Relaxed structures: Co2NiSi6

In Co2NiSi6, one Si atom in 24 (next to 4 Co) was replaced by Zn or Ga. All runs used one cell of 36 atoms, in which the atoms and the lattice relaxed.

Zn substituting for Si (next to 4 Co) in Co2NiSi6 (P-3m1), 1 in 24, relaxed in PBE (VASP):
{"group": "P3m1", "cell": {"a": 7.6, "c": 9.38}, "sites": [["Co", "1a", 0, 0, 0.6798], ["Co", "1c", "2/3", "1/3", 0.3352], ["Co", "3d", 0.1723, 0.3447, 0.3275], ["Co", "3d", 0.5005, 0.0009, 0.6676], ["Ni", "1b", "1/3", "2/3", 0.9945], ["Ni", "3d", 0.3356, 0.1678, 0.0016], ["Si", "1a", 0, 0, 0.918], ["Si", "1b", "1/3", "2/3", 0.2481], ["Si", "1b", "1/3", "2/3", 0.7415], ["Si", "1c", "2/3", "1/3", 0.0913], ["Si", "1c", "2/3", "1/3", 0.582], ["Si", "3d", 0.166, 0.332, 0.5801], ["Si", "3d", 0.167, 0.3341, 0.0851], ["Si", "3d", 0.3335, 0.1668, 0.2563], ["Si", "3d", 0.3341, 0.167, 0.7467], ["Si", "3d", 0.5002, 0.0003, 0.4195], ["Si", "3d", 0.5005, 0.001, 0.9116], ["Zn", "1a", 0, 0, 0.4216]]}

Ga substituting for Si (next to 4 Co) in Co2NiSi6 (P-3m1), 1 in 24, relaxed in PBE (VASP):
{"group": "P3m1", "cell": {"a": 7.602, "c": 9.376}, "sites": [["Co", "1a", 0, 0, 0.677], ["Co", "1c", "2/3", "1/3", 0.3343], ["Co", "3d", 0.1709, 0.3418, 0.3289], ["Co", "3d", 0.5004, 0.0008, 0.6676], ["Ga", "1a", 0, 0, 0.4205], ["Ni", "1b", "1/3", "2/3", 0.996], ["Ni", "3d", 0.335, 0.1675, 0.001], ["Si", "1a", 0, 0, 0.9166], ["Si", "1b", "1/3", "2/3", 0.2502], ["Si", "1b", "1/3", "2/3", 0.7432], ["Si", "1c", "2/3", "1/3", 0.0898], ["Si", "1c", "2/3", "1/3", 0.5817], ["Si", "3d", 0, 0.5, 0.419], ["Si", "3d", 0.167, 0.3341, 0.0861], ["Si", "3d", 0.1671, 0.3342, 0.5814], ["Si", "3d", 0.3339, 0.167, 0.7463], ["Si", "3d", 0.3347, 0.1674, 0.2549], ["Si", "3d", 0.5003, 0.0007, 0.9117]]}
